Orthorhombic Y2Si3 from first principles

The starting structure is a calculated one from the Alexandria database (agm005529852).

Method
The geometry is from r2SCAN (our DFT code, 500 eV cutoff) under symmetry constraints. Values from the hybrid HSE06 (our DFT code) follow a separate relaxation.

Computing times, on virtual CPUs of a shared AMD EPYC server
Method | k-points | One run
r2SCAN (our DFT code) | 10×10×10 | 75 s on 1 CPU
rSCAN (VASP) | 10×10×10 | not given
r2SCAN-L (VASP) | 10×10×10 | not given
HSE06 (our DFT code) | 8×8×8 | 55 s on 4 CPUs
HISS+SOC (our DFT code) | 8×8×8 | 2.9 min on 12 CPUs
One run is the wall time to compute the 5-atom cell from scratch, at fixed geometry with those k-points, plus any analysis of its bands, orbitals and charges, which differs between methods.

The plasma energy is the unscreened one, from the bands' slopes on the Fermi surface, which was sampled on a fine grid of its own, and not on the k-mesh. It is not the plasmon's energy, which is shifted by transitions between bands. Among metals that have been measured, Drude fits to optical data mostly come within 10% of such values for simple and noble metals. They are up to about 40% lower for transition metals and their compounds, and lower still for strongly correlated ones. The mean over directions is a root mean square. The resistivity is only the part that phonons cause in a perfect, ordered crystal, by the Boltzmann equation with harmonic phonons and no thermal expansion. In tests, half of 74 compounds measured 1.1 to 2 times r2SCAN's value, or 1.2 to 2.1 times PBEsol's, in part from their defects. A quarter measured more, carbides often several times as much, and a few about a third less than was computed. The mean over directions is the inverse of the mean conductivity, and is near a polycrystal's value. HSE06 tends to make a metal's bands too wide and its moments too large, so a GGA is often nearer to measurement.

Properties
Method | Formation energy (eV/atom) | Volume per atom (Å³) | Resistivity from phonons at 300 K (mean over directions), in μΩ cm | Drude plasma energy (mean over directions), in eV
r2SCAN | −0.687 | 21.49 | 50.1 | 2.49
HSE06 | −0.684 | 21.27 | n/a | n/a

It has no band gap in r2SCAN, and the states at the Fermi level are mainly Y d and Si p. It has none in HSE06 or HISS+SOC either.

Stability
At 0 K, r2SCAN finds no imaginary vibration in a supercell of 320 atoms.

Structure
The crystal is orthorhombic, Imm2 (No. 44), with a = 3.865 Å, b = 4.035 Å, c = 13.780 Å. Its sites are Si 2a (0, 0, 0.5744), 2a (0, 0, 0.4066), 2b (0, 1/2, 0.1734); Y 2a (0, 0, 0.0001), 2b (1/2, 0, 0.2456).